Relaxed structures: Pt2Pd3Ge2Sn3

Hydrostatic pressure was applied to Pt2Pd3Ge2Sn3. The atoms and the lattice relaxed at each pressure.

Pt2Pd3Ge2Sn3 (P3m1), unstable to distortion according to a learned potential, relaxed in PBEsol (GPAW):
{"group": "P3m1", "cell": {"a": 4.033, "c": 14.003}, "sites": [["Ge", "1a", 0, 0, 0.8559], ["Ge", "1c", "2/3", "1/3", 0.1786], ["Pd", "1b", "1/3", "2/3", 0.2397], ["Pd", "1c", "2/3", "1/3", 0.5505], ["Pd", "1c", "2/3", "1/3", 0.9379], ["Pt", "1a", 0, 0, 0.6497], ["Pt", "1c", "2/3", "1/3", 0.3541], ["Sn", "1a", 0, 0, 0.0582], ["Sn", "1a", 0, 0, 0.4464], ["Sn", "1b", "1/3", "2/3", 0.729]]}

Pt2Pd3Ge2Sn3 (P3m1), unstable to distortion according to a learned potential, relaxed in LDA (VASP):
{"group": "P3m1", "cell": {"a": 3.992, "c": 14.047}, "sites": [["Ge", "1a", 0, 0, 0.8568], ["Ge", "1c", "2/3", "1/3", 0.1793], ["Pd", "1b", "1/3", "2/3", 0.241], ["Pd", "1c", "2/3", "1/3", 0.5491], ["Pd", "1c", "2/3", "1/3", 0.9392], ["Pt", "1a", 0, 0, 0.6481], ["Pt", "1c", "2/3", "1/3", 0.354], ["Sn", "1a", 0, 0, 0.0577], ["Sn", "1a", 0, 0, 0.4466], ["Sn", "1b", "1/3", "2/3", 0.7282]]}

Pt2Pd3Ge2Sn3 (P3m1), unstable to distortion according to a learned potential, relaxed in optB88-vdW (CP2K):
{"group": "P3m1", "cell": {"a": 4.078, "c": 15.062}, "sites": [["Ge", "1a", 0, 0, 0.8628], ["Ge", "1c", "2/3", "1/3", 0.1877], ["Pd", "1b", "1/3", "2/3", 0.2476], ["Pd", "1c", "2/3", "1/3", 0.5437], ["Pd", "1c", "2/3", "1/3", 0.9411], ["Pt", "1a", 0, 0, 0.6386], ["Pt", "1c", "2/3", "1/3", 0.3548], ["Sn", "1a", 0, 0, 0.061], ["Sn", "1a", 0, 0, 0.4438], ["Sn", "1b", "1/3", "2/3", 0.7189]]}

Pt2Pd3Ge2Sn3 (P3m1), at 2 GPa, relaxed in r2SCAN (VASP):
{"group": "P3m1", "cell": {"a": 4.062, "c": 13.806}, "sites": [["Ge", "1a", 0, 0, 0.8556], ["Ge", "1c", "2/3", "1/3", 0.1757], ["Pd", "1b", "1/3", "2/3", 0.2374], ["Pd", "1c", "2/3", "1/3", 0.5519], ["Pd", "1c", "2/3", "1/3", 0.9377], ["Pt", "1a", 0, 0, 0.6521], ["Pt", "1c", "2/3", "1/3", 0.3533], ["Sn", "1a", 0, 0, 0.059], ["Sn", "1a", 0, 0, 0.446], ["Sn", "1b", "1/3", "2/3", 0.7313]]}

Pt2Pd3Ge2Sn3 (P3m1), at 2 GPa, relaxed in PBEsol (GPAW):
{"group": "P3m1", "cell": {"a": 4.011, "c": 13.889}, "sites": [["Ge", "1a", 0, 0, 0.8558], ["Ge", "1c", "2/3", "1/3", 0.1766], ["Pd", "1b", "1/3", "2/3", 0.239], ["Pd", "1c", "2/3", "1/3", 0.5509], ["Pd", "1c", "2/3", "1/3", 0.9384], ["Pt", "1a", 0, 0, 0.6505], ["Pt", "1c", "2/3", "1/3", 0.3534], ["Sn", "1a", 0, 0, 0.0581], ["Sn", "1a", 0, 0, 0.4463], ["Sn", "1b", "1/3", "2/3", 0.731]]}

Pt2Pd3Ge2Sn3 (P3m1), at 2 GPa, relaxed in optB88-vdW (CP2K):
{"group": "P3m1", "cell": {"a": 4.056, "c": 14.818}, "sites": [["Ge", "1a", 0, 0, 0.8608], ["Ge", "1c", "2/3", "1/3", 0.1847], ["Pd", "1b", "1/3", "2/3", 0.2461], ["Pd", "1c", "2/3", "1/3", 0.5454], ["Pd", "1c", "2/3", "1/3", 0.9406], ["Pt", "1a", 0, 0, 0.6411], ["Pt", "1c", "2/3", "1/3", 0.3541], ["Sn", "1a", 0, 0, 0.0605], ["Sn", "1a", 0, 0, 0.4441], ["Sn", "1b", "1/3", "2/3", 0.7225]]}

Pt2Pd3Ge2Sn3 (P3m1), at 4 GPa, relaxed in r2SCAN (VASP):
{"group": "P3m1", "cell": {"a": 4.042, "c": 13.698}, "sites": [["Ge", "1a", 0, 0, 0.8555], ["Ge", "1c", "2/3", "1/3", 0.1739], ["Pd", "1b", "1/3", "2/3", 0.2368], ["Pd", "1c", "2/3", "1/3", 0.5522], ["Pd", "1c", "2/3", "1/3", 0.9384], ["Pt", "1a", 0, 0, 0.6527], ["Pt", "1c", "2/3", "1/3", 0.3526], ["Sn", "1a", 0, 0, 0.0589], ["Sn", "1a", 0, 0, 0.4459], ["Sn", "1b", "1/3", "2/3", 0.7331]]}

Pt2Pd3Ge2Sn3 (P3m1), at 4 GPa, relaxed in PBEsol (GPAW):
{"group": "P3m1", "cell": {"a": 3.992, "c": 13.781}, "sites": [["Ge", "1a", 0, 0, 0.8557], ["Ge", "1c", "2/3", "1/3", 0.1749], ["Pd", "1b", "1/3", "2/3", 0.2384], ["Pd", "1c", "2/3", "1/3", 0.5513], ["Pd", "1c", "2/3", "1/3", 0.9388], ["Pt", "1a", 0, 0, 0.6512], ["Pt", "1c", "2/3", "1/3", 0.3527], ["Sn", "1a", 0, 0, 0.058], ["Sn", "1a", 0, 0, 0.4462], ["Sn", "1b", "1/3", "2/3", 0.7327]]}

Pt2Pd3Ge2Sn3 (P3m1), at 4 GPa, relaxed in optB88-vdW (CP2K):
{"group": "P3m1", "cell": {"a": 4.034, "c": 14.635}, "sites": [["Ge", "1a", 0, 0, 0.8591], ["Ge", "1c", "2/3", "1/3", 0.1823], ["Pd", "1b", "1/3", "2/3", 0.245], ["Pd", "1c", "2/3", "1/3", 0.5466], ["Pd", "1c", "2/3", "1/3", 0.94], ["Pt", "1a", 0, 0, 0.6435], ["Pt", "1c", "2/3", "1/3", 0.3537], ["Sn", "1a", 0, 0, 0.0596], ["Sn", "1a", 0, 0, 0.4446], ["Sn", "1b", "1/3", "2/3", 0.7256]]}

Pt2Pd3Ge2Sn3 (P3m1), at 6 GPa, relaxed in r2SCAN (VASP):
{"group": "P3m1", "cell": {"a": 4.023, "c": 13.608}, "sites": [["Ge", "1a", 0, 0, 0.8554], ["Ge", "1c", "2/3", "1/3", 0.1723], ["Pd", "1b", "1/3", "2/3", 0.2363], ["Pd", "1c", "2/3", "1/3", 0.5524], ["Pd", "1c", "2/3", "1/3", 0.9391], ["Pt", "1a", 0, 0, 0.6533], ["Pt", "1c", "2/3", "1/3", 0.3519], ["Sn", "1a", 0, 0, 0.0588], ["Sn", "1a", 0, 0, 0.4458], ["Sn", "1b", "1/3", "2/3", 0.7347]]}

Pt2Pd3Ge2Sn3 (P3m1), at 6 GPa, relaxed in PBEsol (GPAW):
{"group": "P3m1", "cell": {"a": 3.975, "c": 13.682}, "sites": [["Ge", "1a", 0, 0, 0.8557], ["Ge", "1c", "2/3", "1/3", 0.1734], ["Pd", "1b", "1/3", "2/3", 0.2378], ["Pd", "1c", "2/3", "1/3", 0.5516], ["Pd", "1c", "2/3", "1/3", 0.9393], ["Pt", "1a", 0, 0, 0.6518], ["Pt", "1c", "2/3", "1/3", 0.3521], ["Sn", "1a", 0, 0, 0.058], ["Sn", "1a", 0, 0, 0.4461], ["Sn", "1b", "1/3", "2/3", 0.7342]]}

Pt2Pd3Ge2Sn3 (P3m1), at 6 GPa, relaxed in LDA (VASP):
{"group": "P3m1", "cell": {"a": 3.941, "c": 13.727}, "sites": [["Ge", "1a", 0, 0, 0.8561], ["Ge", "1c", "2/3", "1/3", 0.1743], ["Pd", "1b", "1/3", "2/3", 0.2391], ["Pd", "1c", "2/3", "1/3", 0.5505], ["Pd", "1c", "2/3", "1/3", 0.94], ["Pt", "1a", 0, 0, 0.6507], ["Pt", "1c", "2/3", "1/3", 0.3522], ["Sn", "1a", 0, 0, 0.0573], ["Sn", "1a", 0, 0, 0.4465], ["Sn", "1b", "1/3", "2/3", 0.7334]]}

Pt2Pd3Ge2Sn3 (P3m1), at 6 GPa, relaxed in optB88-vdW (CP2K):
{"group": "P3m1", "cell": {"a": 4.012, "c": 14.493}, "sites": [["Ge", "1a", 0, 0, 0.8585], ["Ge", "1c", "2/3", "1/3", 0.1802], ["Pd", "1b", "1/3", "2/3", 0.2438], ["Pd", "1c", "2/3", "1/3", 0.5474], ["Pd", "1c", "2/3", "1/3", 0.9401], ["Pt", "1a", 0, 0, 0.645], ["Pt", "1c", "2/3", "1/3", 0.353], ["Sn", "1a", 0, 0, 0.0594], ["Sn", "1a", 0, 0, 0.4447], ["Sn", "1b", "1/3", "2/3", 0.728]]}
